Orthorhombic Ni5AuZn6 from first principles

The starting structure is that of NiZn (Pm-3m), with 1/6 of the Ni replaced by Au in one ordered arrangement.

The DFT code relaxed the cell in PBEsol, with the DFT code's soft PAW datasets, plane waves to 420 eV, Gaussian smearing of 0.1 eV. A copy was also relaxed with the machine-learned potential PET-OMat-S.

Computing times, on virtual CPUs of a shared Intel Xeon (Granite Rapids) server
Method | k-points | One run
PBEsol | 10×6×4 | 3.4 min on 1 CPU
r2SCAN | 10×6×4 | 5 min on 1 CPU
PET-OMat-S | n/a | under 1 s on 1 CPU
One run is the wall time to compute the 12-atom cell from scratch, at fixed geometry with those k-points, plus any analysis of its bands, orbitals and charges, which differs between methods.

The density of states is a broadened average over interpolated bands, and can be 20% or more from the value at the Fermi level itself. The properties listed below are for a state with no moment on Ni. The k-mesh alone can make changes of about 3% in the density of states, so its trend here is hardly resolved.

data_Ni5AuZn6
_symmetry_space_group_name_H-M 'Pmmm'
_symmetry_Int_Tables_number 47
_cell_length_a 3.383
_cell_length_b 5.351
_cell_length_c 8.031
_cell_angle_alpha 90
_cell_angle_beta 90
_cell_angle_gamma 90
loop_
_atom_site_label
_atom_site_fract_x
_atom_site_fract_y
_atom_site_fract_z
Ni1 0 0 0
Ni2 0 0 0.3407
Ni3 0 0.5 0.3384
Zn1 0.5 0.2365 0.1794
Zn2 0.5 0.2522 0.5
Au1 0 0.5 0

Property | PBEsol | PET-OMat-S
Formation energy (eV/atom) | −0.252 | −0.237
Volume per atom (Å³) | 12.12 | 12.71
Bulk modulus (GPa) | 167 | 142
Density of states within 0.4 eV of E_F (states/eV per atom) | 0.35 | n/a
Shear modulus (GPa) | 65 | 56
Highest phonon at Γ (cm⁻¹) | 254 | 239

It has no band gap in PBEsol, and the states at the Fermi level are mainly Ni d.

At 0 K, PBEsol finds no imaginary vibration at the zone centre.